Crystal record: Nd2ScNO3 (I4mm)

This crystal was modelled from Nd2AlNO3 (I4mm) by replacing Al by Sc.

Method
VASP relaxed the cell in PBEsol, with PBE PAW potentials (N, O, Sc_sv, Nd), a 520 eV cutoff, Gaussian smearing of 0.02 eV. That geometry also served for the hybrid HSE06 (VASP) and PBEsol+U+SOC (VASP; U = 6 eV on Nd f).

Computing times, on virtual CPUs of a shared Intel Xeon server
Method | k-points | One run
PBEsol (VASP) | 7×7×7 | 14 min on 12 CPUs
PBEsol+U+SOC (VASP) | 7×7×7 | 22 min on 8 CPUs
HSE12s (VASP) | 4×4×4 | 14 min on 16 CPUs
HSE06 (VASP) | 4×4×4 | 19 min on 16 CPUs
One run is the wall time to compute the 7-atom cell from scratch, at fixed geometry with those k-points, plus any analysis of its bands, orbitals and charges, which differs between methods. Semilocal runs correct the energies, forces and stresses of HSE06 (VASP) for a coarse k-mesh, and a single run's time leaves them out.

A machine-learned potential finds that this structure, once disturbed, distorts and gains at least 67 meV per atom. PBEsol: Without U the 4f levels lie too near the Fermi level. HSE06: An open 4f shell can settle in one of several states. PBEsol+U+SOC: An open 4f shell can settle in one of several states; the spins' axis needn't be the easy one; the orbital moments and any gap depend on which of an open shell's states the run finds, which needn't be the lowest. The HSE06 k-mesh is coarse, which can put its gap about 0.1 eV off. The spins were started parallel, and another order may lie lower.

Structure
The crystal is tetragonal (I4mm). Its primitive cell in POSCAR format:
Nd2ScNO3
1.0
0 -3.9328 0
-3.9328 0 0
1.9664 -1.9664 -6.2405
N O Sc Nd
1 3 1 2
Direct
0.8201 0.1799 0.3597
0.4633 0.5367 0.0734
0.6278 0.8722 0.7445
0.1278 0.3722 0.7445
0.6501 0.3499 0.6997
0.0008 0.9992 0.9984
0.2931 0.7069 0.4138

Stability
At 0 K, the machine-learned potential MACE-MPA-0 finds it unstable, with imaginary vibration at the zone centre (down to 97i cm⁻¹).

Properties
Property | Method and value
Band gap (eV) | PBEsol gives 0.06, HSE06 gives 2.58, PBEsol+U+SOC gives 1.31
Formation energy (eV/atom) | PBEsol gives −2.867
Spin moment per atom (μB) | PBEsol gives 0.86, HSE06 gives 0.86, PBEsol+U+SOC gives 0.84
Volume per atom (Å³) | PBEsol gives 13.79

The PBEsol gap is so narrow that the bands may be crossed or inverted.